Relaxed structures: SnGe6Si

One point defect at a time was put into SnGe6Si: Si vacancy; Ge-on-Sn antisite. The perfect cell has 32 atoms. Its lattice was held, and the atoms relaxed.

SnGe6Si (P3m1), relaxed in LDA (GPAW):
{"group": "P3m1", "cell": {"a": 4.024, "c": 13.24}, "sites": [["Ge", "1a", 0, 0, 0.4024], ["Ge", "1a", 0, 0, 0.5863], ["Ge", "1a", 0, 0, 0.9215], ["Ge", "1b", "1/3", "2/3", 0.6463], ["Ge", "1c", "2/3", "1/3", 0.1564], ["Ge", "1c", "2/3", "1/3", 0.3426], ["Si", "1a", 0, 0, 0.1004], ["Sn", "1b", "1/3", "2/3", 0.8441]]}

A neutral Si vacancy in SnGe6Si (P3m1), 32-atom cell, relaxed in LDA (GPAW):
{"group": "P3m1", "cell": {"a": 8.048, "c": 13.24}, "sites": [["Ge", "1a", 0, 0, 0.4214], ["Ge", "1a", 0, 0, 0.6053], ["Ge", "1a", 0, 0, 0.9326], ["Ge", "1b", "1/3", "2/3", 0.6625], ["Ge", "1b", "1/3", "2/3", 0.8496], ["Ge", "1c", "2/3", "1/3", 0.3543], ["Ge", "3d", 0.0114, 0.5057, 0.0871], ["Ge", "3d", 0.1651, 0.3301, 0.3544], ["Ge", "3d", 0.3297, 0.1648, 0.8549], ["Ge", "3d", 0.3325, 0.1663, 0.6659], ["Ge", "3d", 0.5002, 0.0003, 0.4157], ["Ge", "3d", 0.5004, 0.0009, 0.6021], ["Si", "3d", 0.5006, 0.0012, 0.907], ["Sn", "1c", "2/3", "1/3", 0.1551], ["Sn", "3d", 0.1397, 0.2794, 0.1527]]}

A neutral Ge-on-Sn antisite in SnGe6Si (P3m1), 32-atom cell, relaxed in LDA (GPAW):
{"group": "P3m1", "cell": {"a": 8.048, "c": 13.24}, "sites": [["Ge", "1a", 0, 0, 0.1534], ["Ge", "1a", 0, 0, 0.3434], ["Ge", "1b", "1/3", "2/3", 0.0781], ["Ge", "1b", "1/3", "2/3", 0.4142], ["Ge", "1b", "1/3", "2/3", 0.5982], ["Ge", "1c", "2/3", "1/3", 0.6577], ["Ge", "1c", "2/3", "1/3", 0.8468], ["Ge", "3d", 0.0004, 0.5002, 0.3534], ["Ge", "3d", 0.1663, 0.3327, 0.8439], ["Ge", "3d", 0.1664, 0.3327, 0.6575], ["Ge", "3d", 0.3205, 0.1603, 0.0827], ["Ge", "3d", 0.331, 0.1655, 0.4112], ["Ge", "3d", 0.3323, 0.1661, 0.5963], ["Si", "1b", "1/3", "2/3", 0.8992], ["Si", "3d", 0.3311, 0.1655, 0.9024], ["Sn", "3d", 0.0002, 0.5001, 0.1556]]}
